Relaxed structures: Te4O9

In Te4O9, one Te atom in 8 (6-fold site) was replaced by Zr or Nb. All runs used one cell of 26 atoms, in which the atoms and the lattice relaxed.

Zr substituting for Te (6-fold site) in Te4O9 (R-3), 1 in 8, spin-polarized, relaxed in r2SCAN+rVV10:
{"group": "R3", "cell": {"a": 9.469, "c": 14.121}, "sites": [["O", "9b", 0.0116, 0.1831, 0.2646], ["O", "9b", 0.042, 0.7645, 0.5509], ["O", "9b", 0.0421, 0.1815, 0.8953], ["O", "9b", 0.1172, 0.418, 0.1273], ["O", "9b", 0.1672, 0.6941, 0.7608], ["O", "9b", 0.178, 0.1411, 0.7333], ["Te", "3a", 0, 0, 0.8128], ["Te", "9b", 0.0269, 0.2975, 0.5856], ["Te", "9b", 0.07, 0.678, 0.0856], ["Zr", "3a", 0, 0, 0.1775]]}

Zr substituting for Te (6-fold site) in Te4O9 (R-3), 1 in 8, spin-polarized, relaxed in rVV10:
{"group": "R3", "cell": {"a": 9.644, "c": 14.081}, "sites": [["O", "9b", 0.0136, 0.1825, 0.2656], ["O", "9b", 0.0409, 0.758, 0.5527], ["O", "9b", 0.048, 0.1857, 0.895], ["O", "9b", 0.121, 0.4254, 0.1284], ["O", "9b", 0.1684, 0.6927, 0.7583], ["O", "9b", 0.1782, 0.1392, 0.728], ["Te", "3a", 0, 0, 0.8118], ["Te", "9b", 0.0283, 0.2983, 0.5902], ["Te", "9b", 0.0708, 0.679, 0.0853], ["Zr", "3a", 0, 0, 0.178]]}

Nb substituting for Te (6-fold site) in Te4O9 (R-3), 1 in 8, spin-polarized, relaxed in r2SCAN+rVV10:
{"group": "R3", "cell": {"a": 9.401, "c": 14.188}, "sites": [["Nb", "3a", 0, 0, 0.1828], ["O", "9b", 0.0142, 0.1773, 0.2576], ["O", "9b", 0.0343, 0.7671, 0.549], ["O", "9b", 0.0365, 0.1813, 0.899], ["O", "9b", 0.1136, 0.4154, 0.1235], ["O", "9b", 0.1756, 0.1487, 0.7379], ["O", "9b", 0.1762, 0.6927, 0.7625], ["Te", "3a", 0, 0, 0.8171], ["Te", "9b", 0.0246, 0.2889, 0.5847], ["Te", "9b", 0.0698, 0.6851, 0.0859]]}

Nb substituting for Te (6-fold site) in Te4O9 (R-3), 1 in 8, spin-polarized, relaxed in rVV10:
{"group": "R3", "cell": {"a": 9.572, "c": 14.187}, "sites": [["Nb", "3a", 0, 0, 0.1836], ["O", "9b", 0.0178, 0.1775, 0.2599], ["O", "9b", 0.0311, 0.7664, 0.5505], ["O", "9b", 0.0401, 0.1842, 0.9011], ["O", "9b", 0.1114, 0.4161, 0.1211], ["O", "9b", 0.1757, 0.1474, 0.7344], ["O", "9b", 0.1779, 0.6935, 0.7622], ["Te", "3a", 0, 0, 0.8172], ["Te", "9b", 0.0238, 0.2875, 0.5861], ["Te", "9b", 0.0709, 0.6872, 0.0844]]}
